Computed properties of Mn2CoRhZn4 (P4/mmm)

This crystal was derived from MnCoZn2 (P4/mmm) by making a 1 + 1 superlattice of Co and Rh (001) planes.

The geometry is from PBEsol (VASP, 500 eV cutoff) under symmetry constraints. Single-point runs followed with the hybrid HSE06 (our DFT code).

Computing times, on virtual CPUs of a shared AMD EPYC server
Method | k-points | One run
PBEsol (VASP) | 10×10×5 | not given
r2SCAN (our DFT code) | 10×10×5 | 2.7 min on 2 CPUs
HSE06 (our DFT code) | 10×10×5 | 51 s on 16 CPUs
HSEsol (our DFT code) | 10×10×5 | 45 s on 16 CPUs
PBEsol+DMFT (w2dynamics) | 10×10×6 | not given
One run is the wall time to compute the 8-atom cell from scratch, at fixed geometry with those k-points, plus any analysis of its bands, orbitals and charges, which differs between methods. DMFT's k-points and times are for primitive cells, which can have fewer atoms, and one run covers its bands and all the iterations of its loop.

The formation energy's elemental references include antiferromagnetic fcc Mn. The anisotropy is the energy with the spins across an axis, as a mean over such directions, less that with them along it. Here that axis is the crystal's main axis of symmetry. It is the spin-orbit part alone, with no dipolar or shape energy, for a perfectly ordered crystal at 0 K, from the magnetic force theorem on a finer k-mesh than the one listed (in the first method, 17×17×9). In tests on 17 metals, PBEsol gave the measured sign for 16, but came within a factor of two for only 10. HSE06 tends to make a metal's bands too wide and its moments too large, so a GGA is often nearer to measurement. Bulk Mn2CoRhZn4 (1 + 1 superlattice) was computed with parallel spins. At its relaxed geometry under PBEsol, one antiparallel start ends within 15 meV per magnetic atom, so the true order is left open.

The crystal is tetragonal (P4/mmm). Its primitive cell in extended XYZ format, in Å:
8
Lattice="3.7085 0 0 0 3.7085 0 0 0 7.4459" pbc="T T T"
Mn 0 0 0
Mn 0 0 3.723
Rh 1.854 1.854 0
Co 1.854 1.854 3.723
Zn 0 1.854 1.909
Zn 0 1.854 5.537
Zn 1.854 0 1.909
Zn 1.854 0 5.537

Method | Formation energy (eV/atom) | Spin moment per atom (μB) | Volume per atom (Å³) | Magnetocrystalline anisotropy (positive for an easy axis), in meV/atom
PBEsol | −0.078 | 1.03 | 12.80 | 0.018
HSE06 | n/a | 1.25 | n/a | n/a

It has no band gap in PBEsol, and the states at the Fermi level are mainly Mn d and Co d. It has none in HSE06 or HSEsol either. r2SCAN in our DFT code disagrees on the formation energy, giving −0.227 eV/atom. r2SCAN-L in the program VASP has no result, as it failed a test of convergence. Dynamical mean-field theory (PBEsol+DMFT in w2dynamics; U = 7.3 eV and J = 0.88 eV on Co d; U = 6 eV and J = 0.76 eV on Mn d; U = 4.5 eV and J = 0.67 eV on Rh d) describes the paramagnet at 600 K. Such results depend on U and J. The paramagnet is a bad metal, in which d electrons of Mn scatter too strongly to form quasiparticles, so it has no mass enhancement. It has unscreened d moments of up to 3.4 μB.

At 0 K, PBEsol in our DFT code finds no imaginary vibration at the zone centre.